Orthorhombic La3Fe4Al7 from first principles

The starting structure is that of Nd3Al11 (Immm), with the Al on one of its sites replaced by Fe, and Nd replaced by La.

VASP relaxed the atoms and the lattice in PBE, with PBE PAW potentials (Al, Fe_pv, La), a 520 eV cutoff, Gaussian smearing of 0.1 eV and 7×7×7 k-points along the computed cell's own vectors. The spins are collinear and spin–orbit coupling is left out, so no moment has an orbital part. An atom's moment is the part within a sphere round it, so the atoms' moments needn't add up to the cell's.

Computing times, on virtual CPUs of a shared Intel Xeon server
Method | k-points | Work | Runs | Total CPU time
PBE (VASP) | 7×7×7 | 1 cell of 14 atoms, relaxed | 7 | 18 h
A total includes any relaxation, mostly from another method's geometry, and further runs for band edges, spin states, other properties or references, whose cells and meshes can differ.

The PBE formation energy is against the pure elements, each relaxed by the same method, and has no fitted corrections. In a test on known compounds, such values lay typically 0.05 eV per atom from measured enthalpies, and over 0.18 in one case of ten. It doesn't show whether the crystal is stable against other compounds.

The crystal is orthorhombic (Immm). Its 14-atom cell in POSCAR format:
La3Fe4Al7
1.0
4.204 0 0
-2.102 4.8893 6.3268
2.102 -4.8893 6.3268
Al Fe La
7 4 3
Direct
0.5 0.5 0.5
0.769 0.269 0.731
0.231 0.731 0.269
0.7403 0.9039 0.4233
0.2597 0.0961 0.5767
0.2597 0.4233 0.9039
0.7403 0.5767 0.0961
0.6128 0.9532 0.7276
0.3872 0.0468 0.2724
0.3872 0.7276 0.9532
0.6128 0.2724 0.0468
0 0 0
0 0.3093 0.3093
0 0.6907 0.6907

Spin moments in μB, in the same order of atoms:
PBE: 0.00 0.00 0.00 0.00 0.00 0.00 0.00 0.00 0.00 0.00 0.00 0.00 0.00 0.00

Property | Method and value
Net spin moment of the 14-atom cell | PBE gives 0.00 μB
Formation energy | PBE gives −0.236 eV/atom
Volume | PBE gives 18.58 Å³ per atom

In PBE the state given has no atom with a moment of 0.1 μB or more, and no gap or one of under 0.1 eV. Its spins started with sizes of 3 μB on Fe. The crystal was first relaxed from a start with parallel spins, and two other patterns of signs were then tried at that geometry. Both ended with much the same moments as the first. An order that wasn't tried may lie lower. The relaxation kept the symmetry of the atoms and their starting spins. Any distortions of under 0.02 Å were then averaged out.